Computed properties of In4AlP2Sb3 (R3m)

This crystal was built from In4AlAs2Sb3 (R3m; itself made from InSb by substitution) by replacing As by P.

We optimised the atoms and lattice with plane-wave PBE, keeping the symmetry. For comparison we relaxed it with the machine-learned potential PET-MAD-S 1.6 and r2SCAN.

Computing times, on virtual CPUs of a shared Intel Xeon (Granite Rapids) server
Method | k-points | One run
PBE | 7×7×7 | 3.6 min on 1 CPU
r2SCAN | 7×7×7 | 4.4 min on 1 CPU
HSE06+D3(BJ) | 4×4×4 | 9.9 min on 2 CPUs
PET-MAD-S 1.6 | n/a | under 1 s on 1 CPU
One run is the wall time to compute the 10-atom cell from scratch, at fixed geometry with those k-points, plus any analysis of its bands, orbitals and charges, which differs between methods.

The density of states is a broadened average over interpolated bands, and can be 20% or more from the value at the Fermi level itself. The orbitals' densities at the program's own Fermi level add up to more than the PBE density of states. Two such values in three are over 10% too low, and some by half. The formation energy's elemental references include orthorhombic P.

data_In4AlP2Sb3
_symmetry_space_group_name_H-M 'R3m'
_symmetry_Int_Tables_number 160
_cell_length_a 4.44
_cell_length_b 4.44
_cell_length_c 54.578
_cell_angle_alpha 90
_cell_angle_beta 90
_cell_angle_gamma 120
loop_
_atom_site_label
_atom_site_fract_x
_atom_site_fract_y
_atom_site_fract_z
Al1 0 0 0.0002
P1 0 0 0.5501
P2 0 0 0.7495
In1 0 0 0.5973
In2 0 0 0.203
In3 0 0 0.7967
In4 0 0 0.4023
Sb1 0 0 0.951
Sb2 0 0 0.1504
Sb3 0 0 0.3495

At 0 K, PBE finds no imaginary vibration at the zone centre.

Property | PBE | PET-MAD-S 1.6 | r2SCAN
Formation energy (eV/atom) | −0.133 | −0.248 | −0.251
Volume per atom (Å³) | 31.06 | 29.99 | 30.14
Bulk modulus (GPa) | n/a | 51 | n/a
Density of states at E_F (states/eV per atom) | 0.05 | n/a | 0.02
Highest phonon at Γ (cm⁻¹) | 309 | 318 | n/a

It has no band gap in PBE.